Relaxed structures: Sr2MgPt2Sn3

In Sr2MgPt2Sn3, one Sn atom in 12 (site 3 of 3) was replaced by Cd or Bi. All runs used one cell of 32 atoms, in which the atoms and the lattice relaxed.

Sr2MgPt2Sn3 (Cm), relaxed in PBEsol:
{"group": "Cm", "cell": {"a": 11.357, "b": 4.424, "c": 7.597, "beta": 91.01}, "sites": [["Mg", "2a", 0.3986, 0, 0.3017], ["Pt", "2a", 0.2812, 0, 0.9874], ["Pt", "2a", 0.3505, 0.5, 0.5013], ["Sn", "2a", 0.2109, 0.5, 0.7946], ["Sn", "2a", 0.2175, 0.5, 0.1955], ["Sn", "2a", 0.4193, 0, 0.6933], ["Sr", "2a", 0.0019, 0, 0.9997], ["Sr", "2a", 0.1266, 0, 0.4946]]}

Sr2MgPt2Sn3 (Cm), relaxed in r2SCAN+D3(BJ):
{"group": "Cm", "cell": {"a": 11.424, "b": 4.43, "c": 7.59, "beta": 90.99}, "sites": [["Mg", "2a", 0.3956, 0, 0.3023], ["Pt", "2a", 0.2821, 0, 0.9872], ["Pt", "2a", 0.351, 0.5, 0.5002], ["Sn", "2a", 0.2121, 0.5, 0.795], ["Sn", "2a", 0.2178, 0.5, 0.195], ["Sn", "2a", 0.4192, 0, 0.6924], ["Sr", "2a", 0.0028, 0, 0.0009], ["Sr", "2a", 0.1259, 0, 0.495]]}

Sr2MgPt2Sn3 (Cm), relaxed in HSE06:
{"group": "Cm", "cell": {"a": 11.551, "b": 4.438, "c": 7.643, "beta": 90.99}, "sites": [["Mg", "2a", 0.3945, 0, 0.3026], ["Pt", "2a", 0.2819, 0, 0.9872], ["Pt", "2a", 0.3499, 0.5, 0.501], ["Sn", "2a", 0.214, 0.5, 0.7952], ["Sn", "2a", 0.2202, 0.5, 0.1941], ["Sn", "2a", 0.4168, 0, 0.6931], ["Sr", "2a", 0.0042, 0, 0.0002], ["Sr", "2a", 0.1249, 0, 0.4947]]}

Sr2MgPt2Sn3 (Cm), relaxed in HSE12s:
{"group": "Cm", "cell": {"a": 11.567, "b": 4.431, "c": 7.644, "beta": 90.94}, "sites": [["Mg", "2a", 0.3939, 0, 0.3028], ["Pt", "2a", 0.2821, 0, 0.9875], ["Pt", "2a", 0.3495, 0.5, 0.5008], ["Sn", "2a", 0.2149, 0.5, 0.7954], ["Sn", "2a", 0.221, 0.5, 0.1939], ["Sn", "2a", 0.416, 0, 0.693], ["Sr", "2a", 0.0049, 0, 0], ["Sr", "2a", 0.1242, 0, 0.4948]]}

Cd substituting for Sn (site 3 of 3) in Sr2MgPt2Sn3 (Cm), 1 in 12, relaxed in r2SCAN:
32
Lattice="-0.1465 4.4534 7.6931 -0.1465 -4.4534 7.6931 11.4987 0 -0.0081" pbc="T T T"
Sr 11.455 0 -0.004
Pt 8.236 0 0.094
Sn 3.266 0 1.594
Sn 6.666 0 2.371
Pt 1.645 0 3.802
Sr 9.993 0 3.885
Mg 1.181 -2.199 5.365
Mg 6.815 0 5.366
Mg 1.181 2.199 5.365
Sn 8.843 -2.224 6.19
Cd 3.133 0 6.181
Sn 8.843 2.224 6.19
Sr 5.539 -2.222 7.7
Sr 11.314 0 7.676
Sr 5.539 2.222 7.7
Pt 2.319 -2.294 7.823
Pt 8.106 0 7.787
Pt 2.319 2.294 7.823
Sn 3.065 0 9.171
Sn 8.857 -2.227 9.258
Sn 8.857 2.227 9.258
Sn 0.757 -2.215 10.085
Sn 6.524 0 10.058
Sn 0.757 2.215 10.085
Pt 7.259 -2.224 11.528
Pt 1.522 0 11.516
Pt 7.259 2.224 11.528
Sr 4.097 -2.2 11.555
Sr 9.854 0 11.576
Sr 4.097 2.2 11.555
Mg 6.728 0 13.056
Sn 2.951 0 13.894

Cd substituting for Sn (site 3 of 3) in Sr2MgPt2Sn3 (Cm), 1 in 12, relaxed in PBEsol:
32
Lattice="-0.1503 4.4374 7.6417 -0.1503 -4.4374 7.6417 11.2636 0 -0.0182" pbc="T T T"
Sr 11.246 0 -0.012
Pt 8.087 0 0.083
Sn 3.237 0 1.583
Sn 6.504 0 2.338
Sr 4.126 -2.237 3.844
Pt 1.603 0 3.769
Sr 4.126 2.237 3.844
Sr 9.763 0 3.861
Mg 1.092 -2.191 5.337
Mg 6.62 0 5.33
Mg 1.092 2.191 5.337
Sn 8.685 -2.218 6.135
Cd 3.073 0 6.138
Sn 8.685 2.218 6.135
Sr 5.444 -2.213 7.645
Sr 11.105 0 7.615
Sr 5.444 2.213 7.645
Pt 7.952 0 7.724
Pt 2.287 -2.283 7.768
Pt 2.287 2.283 7.768
Sn 3.043 0 9.113
Sn 8.708 -2.218 9.193
Sn 8.708 2.218 9.193
Sn 0.706 -2.207 10.004
Sn 6.351 0 9.975
Sn 0.706 2.207 10.004
Pt 7.096 -2.216 11.437
Pt 1.481 0 11.429
Pt 7.096 2.216 11.437
Sr 9.618 0 11.503
Mg 6.512 0 12.97
Sn 2.909 0 13.791

Cd substituting for Sn (site 3 of 3) in Sr2MgPt2Sn3 (Cm), 1 in 12, relaxed in r2SCAN+D3(BJ):
32
Lattice="-0.1477 4.443 7.6311 -0.1477 -4.443 7.6311 11.3386 0 -0.0129" pbc="T T T"
Pt 8.132 0 0.089
Sn 3.245 0 1.582
Sn 6.548 0 2.345
Pt 1.609 0 3.773
Sr 9.836 0 3.858
Mg 1.13 -2.196 5.325
Mg 6.688 0 5.324
Mg 1.13 2.196 5.325
Sn 8.741 -2.22 6.134
Cd 3.117 0 6.127
Sn 8.741 2.22 6.134
Sr 5.475 -2.216 7.629
Sr 11.176 0 7.598
Sr 5.475 2.216 7.629
Pt 8.004 0 7.72
Pt 2.295 -2.287 7.758
Pt 2.295 2.287 7.758
Sn 3.049 0 9.1
Sn 8.756 -2.222 9.183
Sn 8.756 2.222 9.183
Sn 0.718 -2.21 9.997
Sn 6.403 0 9.971
Sn 0.718 2.21 9.997
Pt 7.143 -2.219 11.433
Pt 1.487 0 11.422
Pt 7.143 2.219 11.433
Sr 4.017 -2.199 11.468
Sr 9.695 0 11.487
Sr 4.017 2.199 11.468
Mg 6.595 0 12.952
Sn 2.93 0 13.777
Sr 11.016 0 15.245

Cd substituting for Sn (site 3 of 3) in Sr2MgPt2Sn3 (Cm), 1 in 12, relaxed in HSE06:
32
Lattice="-0.1482 4.4552 7.6979 -0.1482 -4.4552 7.6979 11.456 0 -0.0113" pbc="T T T"
Sr 11.415 0 -0.009
Pt 8.217 0 0.092
Sn 3.254 0 1.596
Sn 6.648 0 2.363
Pt 1.637 0 3.792
Sr 9.95 0 3.895
Mg 1.155 -2.202 5.366
Mg 6.775 0 5.368
Mg 1.155 2.202 5.366
Sn 8.806 -2.227 6.195
Cd 3.101 0 6.19
Sn 8.806 2.227 6.195
Sr 5.52 -2.227 7.706
Sr 11.268 0 7.673
Sr 5.52 2.227 7.706
Pt 2.317 -2.299 7.83
Pt 8.085 0 7.789
Pt 2.317 2.299 7.83
Sn 3.051 0 9.181
Sn 8.827 -2.227 9.26
Sn 8.827 2.227 9.26
Sn 0.756 -2.213 10.081
Sn 6.505 0 10.055
Sn 0.756 2.213 10.081
Pt 7.237 -2.225 11.528
Pt 1.517 0 11.519
Pt 7.237 2.225 11.528
Sr 4.076 -2.196 11.568
Sr 9.81 0 11.594
Sr 4.076 2.196 11.568
Mg 6.683 0 13.063
Sn 2.933 0 13.907

Cd substituting for Sn (site 3 of 3) in Sr2MgPt2Sn3 (Cm), 1 in 12, relaxed in HSE12s:
32
Lattice="-0.1445 4.4495 7.6998 -0.1445 -4.4495 7.6998 11.4663 0 -0.0057" pbc="T T T"
Sr 11.417 0 -0.002
Pt 8.223 0 0.094
Sn 3.248 0 1.598
Sn 6.664 0 2.369
Pt 1.642 0 3.793
Sr 9.966 0 3.9
Mg 1.166 -2.199 5.366
Mg 6.787 0 5.372
Mg 1.166 2.199 5.366
Sn 8.808 -2.223 6.203
Cd 3.105 0 6.194
Sn 8.808 2.223 6.203
Sr 5.52 -2.224 7.713
Sr 11.274 0 7.68
Sr 5.52 2.224 7.713
Pt 2.319 -2.298 7.831
Pt 8.094 0 7.793
Pt 2.319 2.298 7.831
Sn 3.046 0 9.184
Sn 8.83 -2.223 9.264
Sn 8.83 2.223 9.264
Sn 0.771 -2.21 10.085
Sn 6.524 0 10.062
Sn 0.771 2.21 10.085
Pt 7.255 -2.221 11.535
Pt 1.53 0 11.524
Pt 7.255 2.221 11.535
Sr 4.094 -2.192 11.572
Sr 9.832 0 11.601
Sr 4.094 2.192 11.572
Mg 6.703 0 13.068
Sn 2.934 0 13.914

Bi substituting for Sn (site 3 of 3) in Sr2MgPt2Sn3 (Cm), 1 in 12, relaxed in r2SCAN:
32
Lattice="-0.1379 4.4412 7.6847 -0.1379 -4.4412 7.6847 11.6083 0 0.0063" pbc="T T T"
Sr 11.565 0 0.023
Pt 8.325 0 0.108
Sn 3.291 0 1.571
Sn 6.731 0 2.38
Pt 7.477 -2.221 3.846
Pt 1.63 0 3.771
Pt 7.477 2.221 3.846
Sr 10.084 0 3.87
Mg 1.129 -2.227 5.361
Mg 6.993 0 5.359
Mg 1.129 2.227 5.361
Bi 3.217 0 6.134
Sn 8.947 -2.223 6.199
Sn 8.947 2.223 6.199
Sr 5.63 -2.243 7.699
Sr 11.413 0 7.686
Sr 5.63 2.243 7.699
Pt 2.361 -2.239 7.818
Pt 8.175 0 7.789
Pt 2.361 2.239 7.818
Sn 8.951 -2.217 9.265
Sn 3.12 0 9.284
Sn 8.951 2.217 9.265
Sn 0.762 -2.2 10.062
Sn 6.598 0 10.055
Sn 0.762 2.2 10.062
Sr 4.162 -2.183 11.521
Sr 4.162 2.183 11.521
Pt 1.52 0 11.555
Sr 9.948 0 11.571
Mg 6.828 0 13.046
Sn 3.001 0 13.876

Bi substituting for Sn (site 3 of 3) in Sr2MgPt2Sn3 (Cm), 1 in 12, relaxed in PBEsol:
32
Lattice="-0.1413 4.4332 7.6195 -0.1413 -4.4332 7.6195 11.3688 0 -0.0032" pbc="T T T"
Sr 11.355 0 0.018
Pt 8.176 0 0.101
Sn 3.266 0 1.563
Sn 6.56 0 2.345
Pt 1.587 0 3.734
Sr 9.844 0 3.841
Mg 1.035 -2.226 5.323
Mg 6.78 0 5.317
Mg 1.035 2.226 5.323
Sn 8.789 -2.219 6.132
Bi 3.17 0 6.079
Sn 8.789 2.219 6.132
Sr 5.537 -2.238 7.632
Sr 11.203 0 7.613
Sr 5.537 2.238 7.632
Pt 2.329 -2.238 7.746
Pt 8.024 0 7.716
Pt 2.329 2.238 7.746
Sn 8.804 -2.213 9.183
Sn 3.098 0 9.203
Sn 8.804 2.213 9.183
Sn 0.71 -2.197 9.964
Sn 6.422 0 9.954
Sn 0.71 2.197 9.964
Sr 4.039 -2.18 11.43
Pt 7.175 -2.216 11.418
Pt 1.474 0 11.442
Sr 4.039 2.18 11.43
Pt 7.175 2.216 11.418
Sr 9.705 0 11.474
Mg 6.609 0 12.939
Sn 2.957 0 13.75

Bi substituting for Sn (site 3 of 3) in Sr2MgPt2Sn3 (Cm), 1 in 12, relaxed in r2SCAN+D3(BJ):
32
Lattice="-0.1401 4.436 7.6148 -0.1401 -4.436 7.6148 11.4397 0 -0.0002" pbc="T T T"
Sr 11.415 0 0.011
Pt 8.216 0 0.104
Sn 3.275 0 1.56
Sn 6.601 0 2.35
Pt 1.595 0 3.739
Pt 7.356 -2.218 3.807
Sr 9.917 0 3.834
Pt 7.356 2.218 3.807
Mg 1.074 -2.226 5.315
Mg 6.863 0 5.309
Mg 1.074 2.226 5.315
Sn 8.842 -2.221 6.134
Bi 3.189 0 6.076
Sn 8.842 2.221 6.134
Sr 5.563 -2.238 7.616
Sr 11.265 0 7.603
Sr 5.563 2.238 7.616
Pt 2.336 -2.236 7.745
Pt 8.065 0 7.715
Pt 2.336 2.236 7.745
Sn 8.846 -2.215 9.178
Sn 3.103 0 9.202
Sn 8.846 2.215 9.178
Sn 0.72 -2.198 9.965
Sn 6.468 0 9.955
Sn 0.72 2.198 9.965
Sr 4.076 -2.182 11.424
Pt 1.481 0 11.447
Sr 4.076 2.182 11.424
Sr 9.779 0 11.466
Mg 6.688 0 12.927
Sn 2.974 0 13.746

Bi substituting for Sn (site 3 of 3) in Sr2MgPt2Sn3 (Cm), 1 in 12, relaxed in HSE06:
32
Lattice="-0.1403 4.4405 7.671 -0.1403 -4.4405 7.671 11.5752 0 0.002" pbc="T T T"
Sr 11.534 0 0.018
Pt 8.317 0 0.105
Sn 3.287 0 1.565
Sn 6.713 0 2.363
Pt 1.628 0 3.761
Sr 10.051 0 3.868
Mg 6.964 0 5.347
Mg 1.099 -2.231 5.351
Mg 1.099 2.231 5.351
Bi 3.183 0 6.134
Sn 8.92 -2.223 6.189
Sn 8.92 2.223 6.189
Sr 5.613 -2.241 7.679
Sr 11.378 0 7.668
Sr 5.613 2.241 7.679
Pt 2.369 -2.233 7.799
Pt 8.161 0 7.775
Pt 2.369 2.233 7.799
Sn 8.93 -2.218 9.248
Sn 8.93 2.218 9.248
Sn 3.123 0 9.273
Sn 0.759 -2.199 10.033
Sn 6.574 0 10.026
Sn 0.759 2.199 10.033
Sr 4.139 -2.19 11.511
Pt 7.317 -2.22 11.502
Pt 1.514 0 11.526
Sr 4.139 2.19 11.511
Pt 7.317 2.22 11.502
Sr 9.909 0 11.556
Mg 6.783 0 13.022
Sn 2.985 0 13.854

Bi substituting for Sn (site 3 of 3) in Sr2MgPt2Sn3 (Cm), 1 in 12, relaxed in HSE12s:
32
Lattice="-0.1377 4.4341 7.6718 -0.1377 -4.4341 7.6718 11.5917 0 0.0062" pbc="T T T"
Sr 11.541 0 0.024
Pt 8.327 0 0.106
Sn 3.281 0 1.563
Sn 6.735 0 2.366
Pt 1.635 0 3.761
Sr 10.074 0 3.871
Mg 1.11 -2.227 5.349
Mg 6.983 0 5.348
Mg 1.11 2.227 5.349
Bi 3.181 0 6.136
Sn 8.925 -2.219 6.195
Sn 8.925 2.219 6.195
Sr 5.615 -2.237 7.684
Sr 11.389 0 7.676
Sr 5.615 2.237 7.684
Pt 2.373 -2.23 7.799
Pt 8.174 0 7.776
Pt 2.373 2.23 7.799
Sn 8.936 -2.215 9.25
Sn 3.12 0 9.274
Sn 8.936 2.215 9.25
Sn 0.774 -2.196 10.036
Sn 6.598 0 10.031
Sn 0.774 2.196 10.036
Sr 4.157 -2.188 11.513
Pt 7.337 -2.217 11.508
Pt 1.525 0 11.531
Sr 4.157 2.188 11.513
Pt 7.337 2.217 11.508
Sr 9.934 0 11.561
Mg 6.805 0 13.024
Sn 2.985 0 13.858
